Relaxed structures: CaSi2

Films of CaSi2 with (11-20) faces were cut to different thicknesses. Each has the bulk's composition, and bare surfaces. The in-plane lattice was held at the bulk's, and all atoms relaxed.

The (11-20) surface of CaSi2 (P-3m1), 3.9 Å film, relaxed in PBE (Quantum ESPRESSO):
6
Lattice="4.9265 0 0 0 6.7378 0 0 0 14.9475" pbc="T T F"
Si 2.451 1.156 6.423
Si 2.476 5.582 6.423
Ca 0 3.369 6.629
Ca 0 0 8.319
Si 2.476 2.213 8.525
Si 2.451 4.525 8.525

The (11-20) surface of CaSi2 (P-3m1), 5.8 Å film, relaxed in PBE (Quantum ESPRESSO):
9
Lattice="4.9265 0 0 0 6.7378 0 0 0 16.8949" pbc="T T F"
Si 2.463 1.197 6.302
Ca 0 3.369 6.32
Si 2.463 5.541 6.302
Ca 0 0 8.447
Si 2.463 2.173 8.447
Si 2.463 4.565 8.447
Si 2.463 1.197 10.593
Ca 0 3.369 10.575
Si 2.463 5.541 10.593

The (11-20) surface of CaSi2 (P-3m1), 7.8 Å film, relaxed in PBE (Quantum ESPRESSO):
12
Lattice="4.9265 0 0 0 6.7378 0 0 0 18.8424" pbc="T T F"
Si 2.459 1.202 6.241
Si 2.467 5.536 6.241
Ca 0 3.369 6.353
Ca 0 0 8.146
Si 2.483 2.185 8.371
Si 2.443 4.553 8.371
Si 2.443 1.184 10.471
Si 2.483 5.554 10.471
Ca 0 3.369 10.697
Ca 0 0 12.49
Si 2.467 2.167 12.601
Si 2.459 4.571 12.601

The (11-20) surface of CaSi2 (P-3m1), 9.7 Å film, relaxed in PBE (Quantum ESPRESSO):
15
Lattice="4.9265 0 0 0 6.7378 0 0 0 20.7899" pbc="T T F"
Si 2.45 1.189 6.284
Si 2.476 5.549 6.284
Ca 0 3.369 6.354
Ca 0 0 8.193
Si 2.705 2.203 8.407
Si 2.221 4.535 8.407
Si 2.013 1.106 10.395
Ca 0 3.369 10.395
Si 2.914 5.632 10.395
Si 2.705 2.203 12.383
Si 2.221 4.535 12.383
Ca 0 0 12.597
Ca 0 3.369 14.436
Si 2.45 1.189 14.506
Si 2.476 5.549 14.506
